Monoclinic CaZrSn2O7 from first principles

This crystal was derived from CaZrTi2O7 (C2) by replacing Ti by Sn.

How was it computed?
The geometry is from r2SCAN (our DFT code, 500 eV cutoff) under symmetry constraints. Single-point runs followed with the hybrid HSE06 (our DFT code). Values from PBEsol (our DFT code) and the machine-learned potential MACE-MPA-0 follow a separate relaxation.

Computing times, on virtual CPUs of a shared AMD EPYC server
Method | k-points | One run
r2SCAN (our DFT code) | 5×5×5 | 77 s on 1 CPU
PBEsol (our DFT code) | 5×5×5 | 55 s on 1 CPU
r2SCAN (our DFT code, second run) | 5×5×5 | 2.4 min on 1 CPU
DSH (VASP) | 3×3×3 | not given
HSE06 (our DFT code) | 3×3×3 | 73 s on 1 CPU
MACE-MPA-0 | n/a | under 1 s on 1 CPU
One run is the wall time to compute the 11-atom cell from scratch, at fixed geometry with those k-points, plus any analysis of its bands, orbitals and charges, which differs between methods. One run of DSH (VASP) leaves out the run for its permittivity. Semilocal runs correct the energies, forces and stresses of HSE06 (our DFT code) for a coarse k-mesh, and a single run's time leaves them out.

The HSE06 k-mesh is coarse, which can put its gap about 0.05 eV off.

Where are the atoms?
data_CaZrSn2O7
_symmetry_space_group_name_H-M 'C2'
_symmetry_Int_Tables_number 5
_cell_length_a 6.783
_cell_length_b 9.363
_cell_length_c 5.38
_cell_angle_alpha 90
_cell_angle_beta 99.9
_cell_angle_gamma 90
loop_
_atom_site_label
_atom_site_fract_x
_atom_site_fract_y
_atom_site_fract_z
O1 0 0.2388 0.5
O2 0.0601 0.7959 0.2689
O3 0.1952 0.4721 0.2121
O4 0.2565 0.1258 0.1844
Ca1 0 0.9951 0
Sn1 0.2531 0.2929 0.402
Zr1 0 0.6045 0

Ca has 6 O at 2.22 to 2.54 Å; Zr has 6 O at 2.02 to 2.30 Å; Sn has 5 O at 1.95 to 2.32 Å.

What does the calculation predict?
Property | r2SCAN | HSE06 | PBEsol | MACE-MPA-0
Band gap (eV) | 3.46 | 4.56 | 2.77 | n/a
Formation energy (eV/atom) | −2.513 | n/a | −2.356 | −2.439
Volume per atom (Å³) | 15.30 | n/a | 15.25 | 15.79
Mean static permittivity | 11.4 | n/a | 12.2 | n/a
Bulk modulus (GPa) | n/a | n/a | 101 | 94
Harmonic-mean electron mass (m_e) | 0.489 | 0.484 | 0.474 | n/a

In r2SCAN the gap is indirect; the valence edge is mainly O p. The hybrid DSH in the program VASP disagrees on the band gap, giving 6.17 eV.

What is known of its stability?
At 0 K, r2SCAN finds no imaginary vibration at the zone centre.